VPt3Se8 (P2/m)

This crystal was modelled from TaPt3Se8 (P2/m; itself made from PtSe2 by substitution) by replacing Ta by V.

Structure relaxed by PBE+D3(BJ) in the program GPAW. Also run on that structure: r2SCAN+rVV10 (VASP) and LDA (VASP).

Computing times, on virtual CPUs of a shared server
Method | k-points | One run
PBE+D3(BJ) (GPAW) | 6×9×3 | 4.9 min on 8 CPUs
LDA (VASP) | 6×9×3 | not given
r2SCAN+rVV10 (VASP) | 6×9×3 | not given
One run is the wall time to compute the 12-atom cell from scratch, at fixed geometry with those k-points, plus any analysis of its bands, orbitals and charges, which differs between methods.

The density of states is a broadened average over interpolated bands, and can be 20% or more from the value at the Fermi level itself. The spins were started parallel, and another order may lie lower.

The crystal is monoclinic (P2/m). Its primitive cell in POSCAR format:
VPt3Se8
1.0
0.0085 0 -5.0713
0 3.685 0
12.8455 0 0.099
Se V Pt
8 1 3
Direct
0.2634 0.5 0.6664
0.7251 0 0.5801
0.2749 0 0.4199
0.7366 0.5 0.3336
0.2629 0.5 0.1677
0.7411 0 0.0847
0.2589 0 0.9153
0.7371 0.5 0.8323
0 0.5 0.5
0.9962 0 0.7473
0.0038 0 0.2527
0 0.5 0

Formation energy (eV/atom): PBE+D3(BJ) gives −0.397
Spin moment per atom (μB): PBE+D3(BJ) gives 0.13, r2SCAN+rVV10 gives 0.14, LDA gives 0.12
Volume per atom (Å³): PBE+D3(BJ) gives 20.00
Density of states within 0.4 eV of E_F (states/eV per atom): PBE+D3(BJ) gives 0.39, r2SCAN+rVV10 gives 0.28, LDA gives 0.44

It has no band gap in PBE+D3(BJ), and the states at the Fermi level are mainly V d and Se p.